Computed properties of Ba4SO3 (Cmce)

This crystal was modelled from BaO (P63/mmc) by replacing 25% of the O by S in an ordered pattern.

VASP relaxed the cell in HSE06, with PBE PAW potentials (O, S, Ba_sv_GW), a 520 eV cutoff, Gaussian smearing of 0.02 eV, 25% exact exchange screened at 0.2 1/Å, and energies, forces and stresses corrected to twice the k-points along each axis by r2SCAN's change. A copy was also relaxed with r2SCAN (VASP) and the machine-learned potential SevenNet-l3i5.

Computing times, on virtual CPUs of a shared Intel Xeon server
Method | k-points | One run
HSE06 (VASP) | 2×2×2 | 14 min on 16 CPUs
r2SCAN (VASP) | 4×4×4 | 5.5 min on 16 CPUs
HSEsol (VASP) | 2×2×2 | 5.4 min on 16 CPUs
SevenNet-l3i5 | n/a | under 1 s on 1 CPU
One run is the wall time to compute the 16-atom cell from scratch, at fixed geometry with those k-points, plus any analysis of its bands, orbitals and charges, which differs between methods. Semilocal runs correct the energies, forces and stresses of HSE06 (VASP) for a coarse k-mesh, and a single run's time leaves them out.

The formation energy's elemental references include the S8 molecule. The HSE06 k-mesh is coarse, which can put its gap about 0.1 eV off.

The crystal is orthorhombic (Cmce). Its primitive cell in POSCAR format:
Ba4SO3
1.0
0 0 7.0198
7.7934 0.2135 0
4.0816 7.0695 0
S O Ba
2 6 8
Direct
0 0 0
0.5 0 0.5
0 0 0.5
0 0.5 0
0 0.5 0.5
0.5 0 0
0.5 0.5 0
0.5 0.5 0.5
0.25 0.8002 0.3499
0.25 0.8002 0.8499
0.1933 0.3305 0.3348
0.3067 0.3305 0.8348
0.75 0.1998 0.1501
0.75 0.1998 0.6501
0.6933 0.6695 0.1652
0.8067 0.6695 0.6652

Property | HSE06 | r2SCAN | SevenNet-l3i5
Band gap (eV) | 3.21 | 2.46 | n/a
Formation energy (eV/atom) | −2.389 | −2.574 | −2.271
Volume per atom (Å³) | 23.79 | 23.88 | 24.76
Bulk modulus (GPa) | n/a | n/a | 51

In HSE06 the gap is direct in this ordered cell; the valence edge is mainly O p and S p; the conduction edge is mainly Ba d.

At 0 K, SevenNet-l3i5 finds it unstable, with imaginary vibration at the zone centre (down to 69i cm⁻¹). Its HSE06 energy of mixing from BaO and BaS in the P63/mmc structure is +110 meV/atom.